Hexagonal KScS2 from first principles

This crystal was built from CsTmS2 (P63/mmc) by replacing Tm by Sc, then replacing Cs by K.

Method
HSE06: hybrid DFT (our DFT code), gave the structure
r2SCAN: meta-GGA DFT (our DFT code), relaxed for itself
r2SCAN+D3(BJ)+SOC: meta-GGA DFT (our DFT code), relaxed for itself
MACE-MPA-0: machine-learned potential, relaxed for itself

Computing times, on virtual CPUs of a shared AMD EPYC server
Method | k-points | One run
HSE06 (our DFT code) | 8×8×2 | 35 s on 2 CPUs
HSE06 (VASP) | 4×4×1 | not given
r2SCAN (our DFT code) | 8×8×2 | 23 s on 1 CPU
r2SCAN+D3(BJ)+SOC (our DFT code) | 8×8×2 | 44 s on 1 CPU
mTASK (VASP) | 8×8×2 | not given
DD-PBE0 (VASP) | 5×5×1 | not given
MACE-MPA-0 | n/a | under 1 s on 1 CPU
One run is the wall time to compute the 8-atom cell from scratch, at fixed geometry with those k-points, plus any analysis of its bands, orbitals and charges, which differs between methods. One run of DD-PBE0 (VASP) leaves out the run for its permittivity. Semilocal runs correct the energies, forces and stresses of HSE06 (VASP) for a coarse k-mesh, and a single run's time leaves them out.

The formation energy's elemental references include the S8 molecule.

Properties
Property | HSE06 | r2SCAN | r2SCAN+D3(BJ)+SOC | MACE-MPA-0
Band gap (eV) | 2.85 | 2.16 | 2.10 | n/a
Formation energy (eV/atom) | −1.968 | −2.059 | −2.139 | −1.757
Volume per atom (Å³) | 23.00 | 23.00 | 22.53 | 23.40
Bulk modulus (GPa) | n/a | n/a | n/a | 48
Harmonic-mean electron mass (m_e) | 0.669 | 0.742 | 0.714 | n/a
Harmonic-mean hole mass (m_e) | 0.57 | 0.60 | 0.60 | n/a
Shear modulus (GPa) | n/a | n/a | n/a | 29

In HSE06 the gap is indirect; the valence edge is mainly S p; the conduction edge is mainly Sc d.

Experiment
A sample of this composition has been made, with a cell that fits R-3m (Havlák et al., 2015).

Stability
At 0 K, LDA in our DFT code finds no imaginary vibration at the zone centre.

Structure
The crystal is hexagonal (P63/mmc). Its primitive cell in extended XYZ format, in Å:
8
Lattice="3.8191 0 0 -1.9095 3.3074 0 0 0 14.5671" pbc="T T T"
S 0 2.205 8.681
S 1.91 1.102 5.886
S 1.91 1.102 1.398
S 0 2.205 13.17
K 0 2.205 3.642
K 1.91 1.102 10.925
Sc 0 0 0
Sc 0 0 7.284

K has 6 S at 3.15 Å; Sc has 6 S at 2.61 Å.